Relaxed structures: ScHfCoZn

Films of ScHfCoZn with (110) faces were cut to different thicknesses. Each has the bulk's composition, and bare surfaces. The in-plane lattice was held at the bulk's, and all atoms relaxed.

The (110) surface of ScHfCoZn (P4mm), 4.5 Å film, spin-polarized, relaxed in r2SCAN:
8
Lattice="6.536 0 0 0 4.5661 0 0 0 15.2413" pbc="T T F"
Sc 6.474 2.283 6.406
Hf 3.522 2.283 6.497
Zn 1.732 0 6.642
Co 4.908 0 6.751
Co 4.908 2.283 8.49
Zn 1.732 2.283 8.599
Hf 3.522 0 8.744
Sc 6.474 0 8.836

The (110) surface of ScHfCoZn (P4mm), 4.5 Å film, spin-polarized, relaxed in PBEsol:
8
Lattice="6.5093 0 0 0 4.4826 0 0 0 15.2413" pbc="T T F"
Sc 6.443 2.241 6.444
Hf 3.509 2.241 6.522
Zn 1.716 0 6.645
Co 4.9 0 6.799
Co 4.9 2.241 8.442
Zn 1.716 2.241 8.596
Hf 3.509 0 8.72
Sc 6.443 0 8.797

The (110) surface of ScHfCoZn (P4mm), 6.7 Å film, spin-polarized, relaxed in r2SCAN:
12
Lattice="6.536 0 0 0 4.5661 0 0 0 17.4826" pbc="T T F"
Sc 6.517 2.283 6.354
Zn 1.754 0 6.514
Hf 3.509 2.283 6.484
Co 4.903 0 6.668
Hf 3.45 0 8.741
Sc 6.502 0 8.741
Zn 1.707 2.283 8.741
Co 4.884 2.283 8.741
Co 4.903 0 10.814
Zn 1.754 0 10.969
Hf 3.509 2.283 10.998
Sc 6.517 2.283 11.129

The (110) surface of ScHfCoZn (P4mm), 6.7 Å film, spin-polarized, relaxed in PBEsol:
12
Lattice="6.5093 0 0 0 4.4826 0 0 0 17.4826" pbc="T T F"
Sc 6.483 2.241 6.43
Zn 1.745 0 6.537
Hf 3.527 2.241 6.544
Co 4.901 0 6.763
Hf 3.425 0 8.741
Sc 6.461 0 8.741
Zn 1.687 2.241 8.741
Co 4.821 2.241 8.741
Co 4.901 0 10.72
Zn 1.745 0 10.946
Hf 3.527 2.241 10.939
Sc 6.483 2.241 11.052

The (110) surface of ScHfCoZn (P4mm), 9.0 Å film, spin-polarized, relaxed in r2SCAN:
16
Lattice="6.536 0 0 0 4.5661 0 0 0 19.7239" pbc="T T F"
Sc 6.518 2.283 6.339
Zn 1.766 0 6.492
Hf 3.508 2.283 6.452
Co 4.896 0 6.679
Hf 3.442 0 8.722
Sc 6.53 0 8.717
Zn 1.715 2.283 8.668
Co 4.899 2.283 8.673
Hf 3.442 2.283 11.002
Sc 6.53 2.283 11.007
Zn 1.715 0 11.056
Co 4.899 0 11.051
Co 4.896 2.283 13.045
Zn 1.766 2.283 13.232
Hf 3.508 0 13.272
Sc 6.518 0 13.384

The (110) surface of ScHfCoZn (P4mm), 9.0 Å film, spin-polarized, relaxed in PBEsol:
16
Lattice="6.5093 0 0 0 4.4826 0 0 0 19.7239" pbc="T T F"
Sc 6.485 2.241 6.422
Hf 3.539 2.241 6.516
Zn 1.755 0 6.56
Co 4.912 0 6.792
Sc 6.482 0 8.749
Zn 1.704 2.241 8.668
Co 4.823 2.241 8.656
Hf 3.438 0 8.755
Hf 3.438 2.241 10.969
Sc 6.482 2.241 10.975
Zn 1.704 0 11.056
Co 4.823 0 11.068
Co 4.912 2.241 12.932
Hf 3.539 0 13.208
Zn 1.755 2.241 13.164
Sc 6.485 0 13.302
